Relaxed structures: Be2HgZnTe4

In Be2HgZnTe4, one Te atom in 16 (next to 1 Be and 3 Zn) was replaced by As, Sb or Bi. All runs used one cell of 32 atoms, in which the atoms and the lattice relaxed.

Be2HgZnTe4 (P3m1), relaxed in r2SCAN:
{"group": "P3m1", "cell": {"a": 4.212, "c": 14.128}, "sites": [["Be", "1a", 0, 0, 0.5056], ["Be", "1b", "1/3", "2/3", 0.7352], ["Hg", "1a", 0, 0, 0.9842], ["Te", "1a", 0, 0, 0.3327], ["Te", "1a", 0, 0, 0.7883], ["Te", "1b", "1/3", "2/3", 0.0792], ["Te", "1b", "1/3", "2/3", 0.5608], ["Zn", "1b", "1/3", "2/3", 0.2641]]}

As substituting for Te (next to 1 Be and 3 Zn) in Be2HgZnTe4 (P3m1), 1 in 16, relaxed in r2SCAN:
{"group": "P3m1", "cell": {"a": 8.34, "c": 14.111}, "sites": [["As", "1a", 0, 0, 0.663], ["Be", "1a", 0, 0, 0.5056], ["Be", "1c", "2/3", "1/3", 0.2665], ["Be", "3d", 0.0009, 0.5004, 0.4961], ["Be", "3d", 0.1666, 0.3333, 0.2679], ["Hg", "1a", 0, 0, 0.0187], ["Hg", "3d", 0.0024, 0.5012, 0.0172], ["Te", "1a", 0, 0, 0.2136], ["Te", "1c", "2/3", "1/3", 0.4401], ["Te", "1c", "2/3", "1/3", 0.919], ["Te", "3d", 0.0004, 0.5002, 0.2127], ["Te", "3d", 0.0043, 0.5021, 0.6688], ["Te", "3d", 0.1658, 0.3316, 0.9167], ["Te", "3d", 0.1663, 0.3326, 0.4411], ["Zn", "1c", "2/3", "1/3", 0.7309], ["Zn", "3d", 0.1522, 0.3045, 0.7271]]}

As substituting for Te (next to 1 Be and 3 Zn) in Be2HgZnTe4 (P3m1), 1 in 16, relaxed in PBEsol:
{"group": "P3m1", "cell": {"a": 8.264, "c": 13.977}, "sites": [["As", "1a", 0, 0, 0.6621], ["Be", "1a", 0, 0, 0.5036], ["Be", "1c", "2/3", "1/3", 0.2663], ["Be", "3d", 0.0008, 0.5004, 0.4954], ["Be", "3d", 0.1667, 0.3333, 0.2674], ["Hg", "1a", 0, 0, 0.0189], ["Hg", "3d", 0.002, 0.501, 0.0176], ["Te", "1a", 0, 0, 0.2142], ["Te", "1c", "2/3", "1/3", 0.4405], ["Te", "1c", "2/3", "1/3", 0.9189], ["Te", "3d", 0.0004, 0.5002, 0.2134], ["Te", "3d", 0.0051, 0.5025, 0.6686], ["Te", "3d", 0.1659, 0.3318, 0.9169], ["Te", "3d", 0.1662, 0.3324, 0.4413], ["Zn", "1c", "2/3", "1/3", 0.7308], ["Zn", "3d", 0.1523, 0.3047, 0.7276]]}

Sb substituting for Te (next to 1 Be and 3 Zn) in Be2HgZnTe4 (P3m1), 1 in 16, relaxed in r2SCAN:
{"group": "P3m1", "cell": {"a": 8.386, "c": 14.183}, "sites": [["Be", "1a", 0, 0, 0.4947], ["Be", "1c", "2/3", "1/3", 0.2669], ["Be", "3d", 0.0013, 0.5006, 0.495], ["Be", "3d", 0.1669, 0.3337, 0.2656], ["Hg", "1a", 0, 0, 0.0156], ["Hg", "3d", 0.5013, 0.0027, 0.0182], ["Sb", "1a", 0, 0, 0.6643], ["Te", "1a", 0, 0, 0.2114], ["Te", "1c", "2/3", "1/3", 0.4403], ["Te", "1c", "2/3", "1/3", 0.9182], ["Te", "3d", 0.0035, 0.5017, 0.6678], ["Te", "3d", 0.167, 0.334, 0.4384], ["Te", "3d", 0.1681, 0.3363, 0.9204], ["Te", "3d", 0.5004, 0.0008, 0.2125], ["Zn", "1c", "2/3", "1/3", 0.7312], ["Zn", "3d", 0.1612, 0.3224, 0.7347]]}

Sb substituting for Te (next to 1 Be and 3 Zn) in Be2HgZnTe4 (P3m1), 1 in 16, relaxed in PBEsol:
{"group": "P3m1", "cell": {"a": 8.308, "c": 14.049}, "sites": [["Be", "1a", 0, 0, 0.4929], ["Be", "1c", "2/3", "1/3", 0.2669], ["Be", "3d", 0.0012, 0.5006, 0.4943], ["Be", "3d", 0.1668, 0.3337, 0.2652], ["Hg", "1a", 0, 0, 0.0159], ["Hg", "3d", 0.5016, 0.0032, 0.0187], ["Sb", "1a", 0, 0, 0.6633], ["Te", "1a", 0, 0, 0.2119], ["Te", "1c", "2/3", "1/3", 0.4407], ["Te", "1c", "2/3", "1/3", 0.9181], ["Te", "3d", 0.0041, 0.5021, 0.6675], ["Te", "3d", 0.1669, 0.3339, 0.4385], ["Te", "3d", 0.1683, 0.3366, 0.9208], ["Te", "3d", 0.5004, 0.0009, 0.2133], ["Zn", "1c", "2/3", "1/3", 0.7308], ["Zn", "3d", 0.1612, 0.3223, 0.735]]}

Bi substituting for Te (next to 1 Be and 3 Zn) in Be2HgZnTe4 (P3m1), 1 in 16, relaxed in r2SCAN:
{"group": "P3m1", "cell": {"a": 8.4, "c": 14.217}, "sites": [["Be", "1a", 0, 0, 0.4899], ["Be", "1c", "2/3", "1/3", 0.2669], ["Be", "3d", 0.0012, 0.5006, 0.4945], ["Be", "3d", 0.167, 0.334, 0.2647], ["Bi", "1a", 0, 0, 0.6637], ["Hg", "1a", 0, 0, 0.0148], ["Hg", "3d", 0.5022, 0.0043, 0.0184], ["Te", "1a", 0, 0, 0.2107], ["Te", "1c", "2/3", "1/3", 0.4402], ["Te", "1c", "2/3", "1/3", 0.9181], ["Te", "3d", 0.0029, 0.5014, 0.6673], ["Te", "3d", 0.1673, 0.3346, 0.4374], ["Te", "3d", 0.1687, 0.3375, 0.9219], ["Te", "3d", 0.5006, 0.0012, 0.2124], ["Zn", "1c", "2/3", "1/3", 0.732], ["Zn", "3d", 0.1649, 0.3298, 0.7379]]}

Bi substituting for Te (next to 1 Be and 3 Zn) in Be2HgZnTe4 (P3m1), 1 in 16, relaxed in PBEsol:
{"group": "P3m1", "cell": {"a": 8.32, "c": 14.085}, "sites": [["Be", "1a", 0, 0, 0.4879], ["Be", "1c", "2/3", "1/3", 0.267], ["Be", "3d", 0.0012, 0.5006, 0.4938], ["Be", "3d", 0.167, 0.334, 0.2643], ["Bi", "1a", 0, 0, 0.6625], ["Hg", "1a", 0, 0, 0.0153], ["Hg", "3d", 0.5025, 0.005, 0.019], ["Te", "1a", 0, 0, 0.2113], ["Te", "1c", "2/3", "1/3", 0.4407], ["Te", "1c", "2/3", "1/3", 0.9178], ["Te", "3d", 0.0035, 0.5017, 0.6669], ["Te", "3d", 0.1673, 0.3347, 0.4374], ["Te", "3d", 0.169, 0.3379, 0.9224], ["Te", "3d", 0.5007, 0.0013, 0.2131], ["Zn", "1c", "2/3", "1/3", 0.7314], ["Zn", "3d", 0.1649, 0.3298, 0.7383]]}
